Ir2Cl3Br3 (Pm)

This crystal was modelled from Ru2Cl3Br3 (Pm; itself made from RuCl3 by substitution) by replacing Ru by Ir.

How was it computed?
Structure relaxed by PBE+D3(BJ) in our DFT code. Also run on that structure: the hybrid HSE03 (our DFT code) and r2SCAN (our DFT code).

Computing times, on virtual CPUs of a shared Intel Xeon (Granite Rapids) server
Method | k-points | One run
PBE+D3(BJ) (our DFT code) | 6×6×3 | 2.1 min on 4 CPUs
r2SCAN (our DFT code) | 6×6×3 | 3.7 min on 2 CPUs
HSE03 (our DFT code) | 3×3×2 | 2.9 min on 6 CPUs
One run is the wall time to compute the 16-atom cell from scratch, at fixed geometry with those k-points, plus any analysis of its bands, orbitals and charges, which differs between methods.

Spin-orbit coupling is left out of the properties listed below, though the crystal holds Ir. The formation energy's elemental references include the Br2 molecule.

Where are the atoms?
The crystal is monoclinic, Pm (No. 6), with a = 6.207 Å, b = 6.336 Å, c = 10.724 Å, β = 90.9°. Its sites are Cl 1b (0.467, 1/2, 0.4971), 1a (0.103, 0, 0.8533), 1a (0.604, 0, 0.3588), 1a (0.106, 0, 0.1438), 1a (0.034, 0, 0.5044), 1b (0.898, 1/2, 0.6423); Br 1a (0.595, 0, 0.6564), 1b (0.936, 1/2, 0.9953), 1b (0.395, 1/2, 0.8447), 1b (0.908, 1/2, 0.3458), 1a (0.561, 0, 0.0036), 1b (0.398, 1/2, 0.1546); Ir 2c (0.246, 0.247, 0.9992), 2c (0.751, 0.250, 0.5008).

What does the calculation predict?
Band gap (eV): PBE+D3(BJ) gives 1.19, HSE03 gives 2.26, r2SCAN gives 1.48
Formation energy (eV/atom): PBE+D3(BJ) gives −0.453
Volume per atom (Å³): PBE+D3(BJ) gives 26.35
Harmonic-mean electron mass (m_e): PBE+D3(BJ) gives 1.282, r2SCAN gives 1.219

In PBE+D3(BJ) the gap is direct; the valence edge is mainly Ir d and Br p; the conduction edge is mainly Ir d and Br p. Local-orbital LDA in the program SIESTA disagrees on the formation energy, giving −0.634 eV/atom.